Computed properties of TaMn2In (P4/mmm)

TaMn2In was modelled from TaCo2In (P4/mmm) by replacing Co by Mn.

Method
We optimised the atoms and lattice with plane-wave PBEsol in Quantum ESPRESSO, keeping the symmetry. We then ran the hybrid HSE06 (VASP) on the result. For comparison we relaxed it with the machine-learned potential PET-OMat-S.

Computing times, on virtual CPUs of a shared Intel Xeon server
Method | k-points | One run
PBEsol (Quantum ESPRESSO) | 12×12×6 | 2.2 min on 8 CPUs
v2-sregTM (VASP) | 12×12×6 | not given
r2SCAN (VASP) | 12×12×6 | not given
HSE06 (VASP) | 10×10×6 | not given
PET-OMat-S | n/a | under 1 s on 1 CPU
PBEsol+DMFT (w2dynamics) | 18×18×10 | not given
One run is the wall time to compute the 4-atom cell from scratch, at fixed geometry with those k-points, plus any analysis of its bands, orbitals and charges, which differs between methods. HSE06 (VASP) takes its exact exchange from every second k-point along each axis. DMFT's k-points and times are for primitive cells, which can have fewer atoms, and one run covers its bands and all the iterations of its loop.

The formation energy's elemental references include antiferromagnetic fcc Mn. The Fermi velocity is from interpolated bands, which at times puts it 10 to 20% too low. HSE06 tends to make a metal's bands too wide and its moments too large, so a GGA is often nearer to measurement. The density of states is a broadened average over interpolated bands, and can be 20% or more from the value at the Fermi level itself. Bulk TaMn2In was computed with parallel spins. At its relaxed geometry under PBEsol, one antiparallel start ends about 135 meV per magnetic atom higher, and no other order was tried.

Structure
The crystal is tetragonal, P4/mmm (No. 123), with a = 3.150 Å, c = 5.976 Å. Its sites are Mn 2g (0, 0, 0.227); In 1d (1/2, 1/2, 1/2); Ta 1c (1/2, 1/2, 0).

Stability
At 0 K, PET-OMat-S finds no imaginary vibration in a supercell of 16 atoms. In PBEsol it is unstable against its elements.

Properties
Formation energy (eV/atom): PBEsol gives 0.023, PET-OMat-S gives 0.014
Spin moment per atom (μB): PBEsol gives 0.71, HSE06 gives 1.38
Volume per atom (Å³): PBEsol gives 14.82, PET-OMat-S gives 15.86
Bulk modulus (GPa): PET-OMat-S gives 85
Density of states at E_F (states/eV per atom): PBEsol gives 0.92, HSE06 gives 0.25
Mean Fermi velocity (10⁵ m/s): PBEsol gives 2.2

It has no band gap in PBEsol, and the states at the Fermi level are mainly Mn d. It has none in HSE06 either. In VASP, PBEsol gives a spin moment per atom of 0.65 μB. r2SCAN in the program VASP disagrees on the mean Fermi velocity, giving 4.9 × 10⁵ m/s. Dynamical mean-field theory (PBEsol+DMFT in w2dynamics; U = 6 eV and J = 0.76 eV on Mn d) describes the paramagnet at 600 K. Such results depend on U and J. The paramagnet is a metal whose quasiparticles are damped, so its mass enhancement is rough. It has a mass enhancement of 2.7 and unscreened d moments of up to 1.3 μB.